Relaxed structures: SrCaAg2O4

The Ca and Sr atoms of SrCaAg2O4 were arranged in different patterns on the sites that they share. All patterns used one cell of 16 atoms with 4 of these sites, and the atoms and the lattice relaxed.

SrCaAg2O4 (P-1), relaxed in HSE06 (VASP):
{"group": "P-1", "cell": {"a": 3.508, "b": 5.814, "c": 5.948, "alpha": 73.31, "beta": 88.97, "gamma": 87.5}, "sites": [["Ag", "1a", 0, 0, 0], ["Ag", "1g", 0, 0.5, 0.5], ["Ca", "1e", 0.5, 0.5, 0], ["O", "2i", 0.0002, 0.2277, 0.204], ["O", "2i", 0.3141, 0.7486, 0.2413], ["Sr", "1f", 0.5, 0, 0.5]]}

SrCaAg2O4 (C2/m), relaxed in PBEsol (VASP):
{"group": "C2/m", "cell": {"a": 9.808, "b": 9.336, "c": 6.976, "beta": 134.48}, "sites": [["Ag", "2a", 0, 0, 0], ["Ag", "2b", 0, 0.5, 0], ["Ag", "2c", 0, 0, 0.5], ["Ag", "2d", 0, 0.5, 0.5], ["Ca", "4e", 0.25, 0.25, 0], ["O", "4g", 0, 0.2216, 0], ["O", "4h", 0, 0.2216, 0.5], ["O", "4i", 0.2494, 0.5, 0.4009], ["O", "4i", 0.2495, 0.5, 0.9121], ["Sr", "4f", 0.25, 0.25, 0.5]]}

SrCaAg2O4 (C2/m), relaxed in r2SCAN (VASP):
{"group": "C2/m", "cell": {"a": 9.861, "b": 9.395, "c": 7.017, "beta": 134.38}, "sites": [["Ag", "2a", 0, 0, 0], ["Ag", "2b", 0, 0.5, 0], ["Ag", "2c", 0, 0, 0.5], ["Ag", "2d", 0, 0.5, 0.5], ["Ca", "4e", 0.25, 0.25, 0], ["O", "4g", 0, 0.2215, 0], ["O", "4h", 0, 0.2214, 0.5], ["O", "4i", 0.2491, 0, 0.0845], ["O", "4i", 0.2494, 0, 0.5964], ["Sr", "4f", 0.25, 0.25, 0.5]]}

SrCaAg2O4 (C2/c), relaxed in PBEsol (VASP):
{"group": "C2/c", "cell": {"a": 9.776, "b": 9.333, "c": 6.963, "beta": 134.57}, "sites": [["Ag", "4a", 0, 0, 0], ["Ag", "4b", 0, 0.5, 0], ["Ca", "4d", 0.25, 0.25, 0.5], ["O", "8f", 0.0023, 0.2218, 0.0145], ["O", "8f", 0.2493, 0.4928, 0.4086], ["Sr", "4c", 0.25, 0.25, 0]]}

SrCaAg2O4 (C2/c), relaxed in r2SCAN (VASP):
{"group": "C2/c", "cell": {"a": 9.829, "b": 9.393, "c": 7.006, "beta": 134.47}, "sites": [["Ag", "4a", 0, 0, 0], ["Ag", "4b", 0, 0.5, 0], ["Ca", "4d", 0.25, 0.25, 0.5], ["O", "8f", 0.0024, 0.2217, 0.0145], ["O", "8f", 0.2494, 0.0071, 0.5884], ["Sr", "4c", 0.25, 0.25, 0]]}
